Crystal record: RbBe3NiF9 (P-6c2)

The starting structure is that of RbBe3ZnF9 (P-6c2), with Zn replaced by Ni.

Method
VASP relaxed the atoms and the lattice in PBE+U, with PBE PAW potentials (Be, F, Ni_pv, Rb_sv), a 520 eV cutoff, Gaussian smearing of 0.05 eV, U = 6.2 eV on Ni d and 4×4×3 k-points along the computed cell's own vectors. r2SCAN was run once at that geometry, with no U, from the same starting spins. The spins are collinear and spin–orbit coupling is left out, so no moment has an orbital part. An atom's moment is the part within a sphere round it, so the atoms' moments needn't add up to the cell's. In a test, such moments on V to Ni lay typically 0.2 to 0.4 μB from measured ordered moments. In a test, a search of spin orders like the one below ended with antiparallel spins for three in four known antiferromagnets, and with parallel ones for seven in eight ferromagnets.

Computing times, on virtual CPUs of a shared server
Method | k-points | Work | Runs | Total CPU time
PBE+U (VASP) | 4×4×3 | 1 cell of 28 atoms, relaxed | 3 | 71 min
r2SCAN (VASP) | 4×4×3 | 1 cell of 28 atoms, fixed geometry | 1 | 54 min
A total includes any relaxation, mostly from another method's geometry, and further runs for band edges, spin states, other properties or references, whose cells and meshes can differ.

The PBE+U formation energy is against the pure elements, each relaxed by the same method but with no U on Ni. It includes the fitted corrections of Wang et al. (2021) that the Materials Project uses: −0.462 eV for each F and −2.541 eV for each Ni. In a test on known compounds, such values lay typically 0.05 eV per atom from measured enthalpies, and over 0.18 in one case of ten. It doesn't show whether the crystal is stable against other compounds.

Results
Property | Method and value
Net spin moment of the 28-atom cell | PBE+U gives 4.00 μB, r2SCAN gives 4.00 μB
Formation energy | PBE+U gives −3.273 eV/atom
Volume | PBE+U gives 13.71 Å³ per atom

In PBE+U the state given has parallel spins, and a gap at the computed k-points. Its spins started with sizes of 3 μB on Ni. The crystal was first relaxed from a start with parallel spins, and one other pattern of signs was then tried at that geometry. The first state is the one given. The other had antiparallel spins that cancel, and lay within 1 meV per atom of Ni of it, above or below. So small a difference leaves the true order open. The relaxation kept the symmetry of the atoms and their starting spins. Any distortions of under 0.02 Å were then averaged out.

Structure
The crystal is hexagonal (P-6c2). Its 28-atom cell in POSCAR format:
RbBe3NiF9
1.0
6.7454 0 0
-3.3727 5.8417 0
0 0 9.7429
Be F Ni Rb
6 18 2 2
Direct
0.5429 0.5977 0.25
0.5429 0.9452 0.75
0.0548 0.5977 0.75
0.4023 0.4571 0.75
0.4023 0.9452 0.25
0.0548 0.4571 0.25
0.4233 0.3405 0.6187
0.9172 0.5767 0.6187
0.6595 0.0828 0.6187
0.6595 0.5767 0.3813
0.5753 0.8504 0.25
0.2751 0.4247 0.25
0.1496 0.7249 0.25
0.1496 0.4247 0.75
0.2751 0.8504 0.75
0.5753 0.7249 0.75
0.6595 0.5767 0.1187
0.9172 0.3405 0.3813
0.4233 0.0828 0.3813
0.4233 0.0828 0.1187
0.9172 0.3405 0.1187
0.4233 0.3405 0.8813
0.9172 0.5767 0.8813
0.6595 0.0828 0.8813
0.6667 0.3333 0.5
0.6667 0.3333 0
0 0 0.5
0 0 0

Spin moments in μB, in the same order of atoms:
PBE+U: 0.00 0.00 0.00 0.00 0.00 0.00 0.02 0.02 0.02 0.02 0.00 0.00 0.00 0.00 0.00 0.00 0.02 0.02 0.02 0.02 0.02 0.02 0.02 0.02 1.86 1.86 0.00 0.00
r2SCAN: 0.00 0.00 0.00 0.00 0.00 0.00 0.03 0.03 0.03 0.03 0.00 0.00 0.00 0.00 0.00 0.00 0.03 0.03 0.03 0.03 0.03 0.03 0.03 0.03 1.79 1.79 0.00 0.00